Relaxed structures: Pb4SSeTe2

One point defect at a time was put into Pb4SSeTe2: S-on-Se antisite; S-on-Te antisite (site 1 of 2); Pb vacancy (site 3 of 4). The perfect cell has 32 atoms. Its lattice was held, and the atoms relaxed.

Pb4SSeTe2 (Pmm2), relaxed in r2SCAN (VASP):
{"group": "Pmm2", "cell": {"a": 4.44, "b": 6.36, "c": 8.93}, "sites": [["Pb", "1b", 0, 0.5, 0.0264], ["Pb", "1b", 0, 0.5, 0.4847], ["Pb", "1c", 0.5, 0, 0.2601], ["Pb", "1c", 0.5, 0, 0.7346], ["S", "1d", 0.5, 0.5, 0.2512], ["Se", "1a", 0, 0, 0.4952], ["Te", "1a", 0, 0, 0.999], ["Te", "1d", 0.5, 0.5, 0.7487]]}

A neutral S-on-Se antisite in Pb4SSeTe2 (Pmm2), 32-atom cell, relaxed in r2SCAN (VASP):
{"group": "Fmm2", "cell": {"a": 12.72, "b": 17.759, "c": 17.859}, "sites": [["Pb", "8b", 0.25, 0.25, 0.2632], ["Pb", "8b", 0.25, 0.25, 0.4924], ["Pb", "8c", 0, 0.1222, 0.1147], ["Pb", "8c", 0, 0.1233, 0.8813], ["Pb", "8c", 0, 0.1251, 0.3801], ["Pb", "8c", 0, 0.1252, 0.6171], ["Pb", "8d", 0.2465, 0, 0.9923], ["Pb", "8d", 0.25, 0, 0.2633], ["S", "4a", 0, 0, 0.9973], ["S", "16e", 0.2494, 0.1246, 0.876], ["Se", "4a", 0, 0, 0.4977], ["Se", "8c", 0, 0.2496, 0.9977], ["Te", "4a", 0, 0, 0.2496], ["Te", "4a", 0, 0, 0.7495], ["Te", "8c", 0, 0.2499, 0.2497], ["Te", "16e", 0.2498, 0.125, 0.1245]]}

A neutral S-on-Se antisite in Pb4SSeTe2 (Pmm2), 32-atom cell, relaxed in PBEsol (Quantum ESPRESSO):
{"group": "Fmm2", "cell": {"a": 12.537, "b": 17.514, "c": 17.566}, "sites": [["Pb", "8b", 0.25, 0.25, 0.2631], ["Pb", "8b", 0.25, 0.25, 0.4918], ["Pb", "8c", 0, 0.1221, 0.1144], ["Pb", "8c", 0, 0.1232, 0.881], ["Pb", "8c", 0, 0.1251, 0.3799], ["Pb", "8c", 0, 0.1252, 0.6168], ["Pb", "8d", 0.2463, 0, 0.9919], ["Pb", "8d", 0.25, 0, 0.2628], ["S", "4a", 0, 0, 0.9971], ["S", "16e", 0.2495, 0.1247, 0.8768], ["Se", "4a", 0, 0, 0.4979], ["Se", "8c", 0, 0.2496, 0.9979], ["Te", "4a", 0, 0, 0.2492], ["Te", "4a", 0, 0, 0.7488], ["Te", "8c", 0, 0.2497, 0.2489], ["Te", "16e", 0.2499, 0.1251, 0.1258]]}

A neutral S-on-Te antisite (site 1 of 2) in Pb4SSeTe2 (Pmm2), 32-atom cell, relaxed in r2SCAN (VASP):
{"group": "Fmm2", "cell": {"a": 12.72, "b": 17.759, "c": 17.859}, "sites": [["Pb", "8b", 0.25, 0.25, 0.2644], ["Pb", "8b", 0.25, 0.25, 0.4934], ["Pb", "8c", 0, 0.1135, 0.6309], ["Pb", "8c", 0, 0.1242, 0.1189], ["Pb", "8c", 0, 0.125, 0.8805], ["Pb", "8c", 0, 0.1255, 0.3821], ["Pb", "8d", 0.2416, 0, 0.7638], ["Pb", "8d", 0.2499, 0, 0.493], ["S", "4a", 0, 0, 0.7438], ["S", "16e", 0.2489, 0.1242, 0.8726], ["Se", "4a", 0, 0, 0.4965], ["Se", "4a", 0, 0, 0.9961], ["Se", "8c", 0, 0.2465, 0.9932], ["Te", "4a", 0, 0, 0.2489], ["Te", "8c", 0, 0.2497, 0.7477], ["Te", "16e", 0.2495, 0.1253, 0.6221]]}

A neutral S-on-Te antisite (site 1 of 2) in Pb4SSeTe2 (Pmm2), 32-atom cell, relaxed in PBEsol (Quantum ESPRESSO):
{"group": "Fmm2", "cell": {"a": 12.537, "b": 17.514, "c": 17.566}, "sites": [["Pb", "8b", 0.25, 0.25, 0.2625], ["Pb", "8b", 0.25, 0.25, 0.4908], ["Pb", "8c", 0, 0.1156, 0.628], ["Pb", "8c", 0, 0.1236, 0.8778], ["Pb", "8c", 0, 0.1243, 0.1172], ["Pb", "8c", 0, 0.1253, 0.3812], ["Pb", "8d", 0.2406, 0, 0.7612], ["Pb", "8d", 0.2499, 0, 0.4911], ["S", "4a", 0, 0, 0.7482], ["S", "16e", 0.2486, 0.1245, 0.8751], ["Se", "4a", 0, 0, 0.4983], ["Se", "4a", 0, 0, 0.9967], ["Se", "8c", 0, 0.2485, 0.9962], ["Te", "4a", 0, 0, 0.2493], ["Te", "8c", 0, 0.2495, 0.2483], ["Te", "16e", 0.2497, 0.1253, 0.6246]]}

A neutral Pb vacancy (site 3 of 4) in Pb4SSeTe2 (Pmm2), 32-atom cell, relaxed in r2SCAN (VASP):
{"group": "Fmm2", "cell": {"a": 12.72, "b": 17.759, "c": 17.859}, "sites": [["Pb", "4a", 0, 0, 0.0099], ["Pb", "4a", 0, 0, 0.5049], ["Pb", "4a", 0, 0, 0.7413], ["Pb", "8c", 0, 0.2458, 0.2419], ["Pb", "8c", 0, 0.2471, 0.5029], ["Pb", "16e", 0.2447, 0.123, 0.1213], ["Pb", "16e", 0.248, 0.1253, 0.392], ["S", "8b", 0.25, 0.25, 0.497], ["S", "8d", 0.2499, 0, 0.0001], ["Se", "8c", 0, 0.124, 0.6234], ["Se", "8c", 0, 0.1292, 0.1186], ["Te", "8b", 0.25, 0.25, 0.2492], ["Te", "8c", 0, 0.1198, 0.369], ["Te", "8c", 0, 0.1251, 0.8739], ["Te", "8d", 0.2493, 0, 0.7486]]}

A neutral Pb vacancy (site 3 of 4) in Pb4SSeTe2 (Pmm2), 32-atom cell, relaxed in PBEsol (Quantum ESPRESSO):
{"group": "Fmm2", "cell": {"a": 12.537, "b": 17.514, "c": 17.566}, "sites": [["Pb", "4a", 0, 0, 0.0096], ["Pb", "4a", 0, 0, 0.5053], ["Pb", "4a", 0, 0, 0.7418], ["Pb", "8c", 0, 0.2459, 0.5015], ["Pb", "8c", 0, 0.247, 0.2419], ["Pb", "16e", 0.2454, 0.1241, 0.1195], ["Pb", "16e", 0.2483, 0.1244, 0.3901], ["S", "8b", 0.25, 0.25, 0], ["S", "8d", 0.2499, 0, 0.002], ["Se", "8c", 0, 0.1246, 0.6239], ["Se", "8c", 0, 0.1304, 0.1185], ["Te", "8b", 0.25, 0.25, 0.2518], ["Te", "8c", 0, 0.1166, 0.3663], ["Te", "8c", 0, 0.1249, 0.8742], ["Te", "8d", 0.2481, 0, 0.2515]]}
